Relaxed structures: Hf8FeCoZn2

In Hf8FeCoZn2, every Hf atom was replaced by V, Mn or Zr. Each began in the structure of Hf8FeCoZn2, and the atoms and the lattice relaxed within its symmetry.

Hf8FeCoZn2 (I4/mmm), spin-polarized, relaxed in PBEsol:
{"group": "I4/mmm", "cell": {"a": 4.46, "c": 21.726}, "sites": [["Co", "2a", 0, 0, 0], ["Fe", "2b", 0, 0, 0.5], ["Hf", "4e", 0, 0, 0.1668], ["Hf", "4e", 0, 0, 0.3335], ["Hf", "8g", 0, 0.5, 0.0714], ["Zn", "4d", 0, 0.5, 0.25]]}

V8FeCoZn2 (I4/mmm), spin-polarized, relaxed in r2SCAN (doubtful):
{"group": "I4/mmm", "cell": {"a": 4.212, "c": 17.918}, "sites": [["Co", "2a", 0, 0, 0], ["Fe", "2b", 0, 0, 0.5], ["V", "4e", 0, 0, 0.1602], ["V", "4e", 0, 0, 0.3401], ["V", "8g", 0, 0.5, 0.0782], ["Zn", "4d", 0, 0.5, 0.25]]}

Zr8FeCoZn2 (I4/mmm), spin-polarized, relaxed in r2SCAN:
{"group": "I4/mmm", "cell": {"a": 4.597, "c": 22.098}, "sites": [["Co", "2a", 0, 0, 0], ["Fe", "2b", 0, 0, 0.5], ["Zn", "4d", 0, 0.5, 0.25], ["Zr", "4e", 0, 0, 0.1689], ["Zr", "4e", 0, 0, 0.3318], ["Zr", "8g", 0, 0.5, 0.0717]]}

Zr8FeCoZn2 (I4/mmm), spin-polarized, relaxed in HSE06 (doubtful):
{"group": "I4/mmm", "cell": {"a": 4.612, "c": 22.271}, "sites": [["Co", "2a", 0, 0, 0], ["Fe", "2b", 0, 0, 0.5], ["Zn", "4d", 0, 0.5, 0.25], ["Zr", "4e", 0, 0, 0.1684], ["Zr", "4e", 0, 0, 0.3317], ["Zr", "8g", 0, 0.5, 0.0725]]}
